Relaxed structures: MoB2

The outermost plane of Mo on both faces of a (11-20) film of MoB2 was replaced by Cr, Nb or W. The film has 21 atoms in its cell. They relaxed, at the in-plane lattice that an earlier step gave it.

A (11-20) film of MoB2, about 11 Å thick, relaxed in PBEsol:
21
Lattice="3.2778 0 0 0 5.2255 0 0 0 22.0517" pbc="T T F"
B 1.639 0.846 6.435
B 1.639 4.38 6.435
Mo 0 2.613 6.674
Mo 0 0 8.032
B 1.639 1.727 7.975
B 1.639 3.499 7.975
B 1.639 0.874 9.512
Mo 0 2.613 9.473
B 1.639 4.352 9.512
Mo 0 0 11.026
B 1.639 1.75 11.026
B 1.639 3.475 11.026
B 1.639 0.874 12.54
B 1.639 4.352 12.54
Mo 0 2.613 12.579
Mo 0 0 14.02
B 1.639 1.727 14.077
B 1.639 3.499 14.077
Mo 0 2.613 15.378
B 1.639 0.846 15.617
B 1.639 4.38 15.617

A (11-20) film of MoB2, about 11 Å thick, relaxed in r2SCAN:
21
Lattice="3.2778 0 0 0 5.2255 0 0 0 22.0517" pbc="T T F"
B 1.639 0.843 6.398
B 1.639 4.383 6.398
Mo 0 2.613 6.641
Mo 0 0 8.024
B 1.639 1.727 7.951
B 1.639 3.499 7.951
B 1.639 0.876 9.502
Mo 0 2.613 9.464
B 1.639 4.35 9.502
Mo 0 0 11.026
B 1.639 1.75 11.026
B 1.639 3.476 11.026
B 1.639 0.876 12.55
B 1.639 4.35 12.55
Mo 0 2.613 12.588
Mo 0 0 14.028
B 1.639 1.727 14.101
B 1.639 3.499 14.101
Mo 0 2.613 15.411
B 1.639 0.843 15.653
B 1.639 4.383 15.653

A (11-20) film of MoB2, about 11 Å thick, with Cr for the outermost Mo, spin-polarized, relaxed in PBEsol:
21
Lattice="3.2778 0 0 0 5.2255 0 0 0 22.1834" pbc="T T F"
B 1.639 0.835 6.546
B 1.639 4.391 6.546
Cr 0 2.613 6.811
B 1.639 1.749 8.007
B 1.639 3.477 8.007
Mo 0 0 8.106
B 1.639 0.878 9.575
Mo 0 2.613 9.572
B 1.639 4.347 9.575
Mo 0 0 11.092
B 1.639 1.747 11.092
B 1.639 3.479 11.092
B 1.639 0.878 12.608
Mo 0 2.613 12.611
B 1.639 4.347 12.608
Mo 0 0 14.078
B 1.639 1.749 14.176
B 1.639 3.477 14.176
Cr 0 2.613 15.372
B 1.639 0.835 15.638
B 1.639 4.391 15.638

A (11-20) film of MoB2, about 11 Å thick, with Nb for the outermost Mo, relaxed in PBEsol:
21
Lattice="3.2778 0 0 0 5.2255 0 0 0 22.1834" pbc="T T F"
B 1.639 0.836 6.528
B 1.639 4.39 6.528
Nb 0 2.613 6.629
B 1.639 1.728 8.048
B 1.639 3.497 8.048
Mo 0 0 8.087
Mo 0 2.613 9.523
B 1.639 0.876 9.585
B 1.639 4.349 9.585
Mo 0 0 11.092
B 1.639 1.745 11.092
B 1.639 3.481 11.092
B 1.639 0.876 12.598
B 1.639 4.349 12.598
Mo 0 2.613 12.661
Mo 0 0 14.097
B 1.639 1.728 14.135
B 1.639 3.497 14.135
Nb 0 2.613 15.554
B 1.639 0.836 15.655
B 1.639 4.39 15.655

A (11-20) film of MoB2, about 11 Å thick, with Nb for the outermost Mo, relaxed in r2SCAN:
21
Lattice="3.2778 0 0 0 5.2255 0 0 0 22.1834" pbc="T T F"
B 1.639 0.833 6.501
B 1.639 4.392 6.501
Nb 0 2.613 6.601
B 1.639 1.728 8.031
B 1.639 3.498 8.031
Mo 0 0 8.074
Mo 0 2.613 9.506
B 1.639 0.878 9.579
B 1.639 4.348 9.579
Mo 0 0 11.092
B 1.639 1.746 11.092
B 1.639 3.48 11.092
B 1.639 0.878 12.605
B 1.639 4.348 12.605
Mo 0 2.613 12.678
Mo 0 0 14.109
B 1.639 1.728 14.153
B 1.639 3.498 14.153
Nb 0 2.613 15.582
B 1.639 0.833 15.683
B 1.639 4.392 15.683

A (11-20) film of MoB2, about 11 Å thick, with W for the outermost Mo, relaxed in PBEsol:
21
Lattice="3.2778 0 0 0 5.2255 0 0 0 22.1834" pbc="T T F"
B 1.639 0.856 6.484
B 1.639 4.37 6.484
W 0 2.613 6.745
B 1.639 1.724 8.049
B 1.639 3.502 8.049
Mo 0 0 8.09
Mo 0 2.613 9.532
B 1.639 0.873 9.58
B 1.639 4.353 9.58
Mo 0 0 11.092
B 1.639 1.752 11.092
B 1.639 3.474 11.092
B 1.639 0.873 12.603
B 1.639 4.353 12.603
Mo 0 2.613 12.651
Mo 0 0 14.093
B 1.639 1.724 14.135
B 1.639 3.502 14.135
W 0 2.613 15.438
B 1.639 0.856 15.699
B 1.639 4.37 15.699

A (11-20) film of MoB2, about 11 Å thick, with W for the outermost Mo, relaxed in r2SCAN:
21
Lattice="3.2778 0 0 0 5.2255 0 0 0 22.1834" pbc="T T F"
B 1.639 0.854 6.448
B 1.639 4.371 6.448
W 0 2.613 6.719
B 1.639 1.723 8.027
B 1.639 3.502 8.027
Mo 0 0 8.085
Mo 0 2.613 9.52
B 1.639 0.875 9.571
B 1.639 4.351 9.571
Mo 0 0 11.092
B 1.639 1.752 11.092
B 1.639 3.473 11.092
B 1.639 0.875 12.612
B 1.639 4.351 12.612
Mo 0 2.613 12.663
Mo 0 0 14.099
B 1.639 1.723 14.157
B 1.639 3.502 14.157
W 0 2.613 15.464
B 1.639 0.854 15.735
B 1.639 4.371 15.735
